Co4NiPt2Cu5 (Pmm2)

Co4NiPt2Cu5 was modelled from Co4Ni3Cu5 (Pmm2; itself made from Co by substitution) by replacing 66.7% of the Ni by Pt in an ordered pattern.

Method
The geometry is from PBE (VASP, 500 eV cutoff) under symmetry constraints. Single-point runs followed with r2SCAN (VASP). Values from the machine-learned potential PET-OMat-S follow a separate relaxation.

Computing times, on virtual CPUs of a shared server
Method | k-points | One run
PBE (VASP) | 12×7×2 | 3.7 min on 12 CPUs
r2SCAN (VASP) | 12×7×2 | 21 min on 8 CPUs
PET-OMat-S | n/a | under 1 s on 1 CPU
One run is the wall time to compute the 12-atom cell from scratch, at fixed geometry with those k-points, plus any analysis of its bands, orbitals and charges, which differs between methods.

The density of states is a broadened average over interpolated bands, and can be 20% or more from the value at the Fermi level itself. The spins were started parallel, and another order may lie lower.

Structure
The crystal is orthorhombic (Pmm2). Its primitive cell in extended XYZ format, in Å:
12
Lattice="2.6243 0 0 0 4.2441 0 0 0 13.2658" pbc="T T T"
Co 1.312 0 12.502
Co 1.312 2.122 5.101
Co 0 2.122 3.017
Co 1.312 2.122 0.755
Pt 1.312 2.122 9.603
Pt 0 0 1.458
Ni 0 0 10.363
Cu 0 2.122 11.874
Cu 0 2.122 7.289
Cu 1.312 0 8.048
Cu 0 0 5.854
Cu 1.312 0 3.731

Properties
Property | PBE | PET-OMat-S | r2SCAN
Formation energy (eV/atom) | 0.047 | 0.043 | n/a
Spin moment per atom (μB) | 0.65 | n/a | 0.75
Volume per atom (Å³) | 12.31 | 12.20 | n/a
Bulk modulus (GPa) | n/a | 173 | n/a
Density of states within 0.4 eV of E_F (states/eV per atom) | 1.00 | n/a | 0.75

It has no band gap in PBE.

Stability
At 0 K, PET-OMat-S finds no imaginary vibration at the zone centre. In PBE it is unstable against its elements.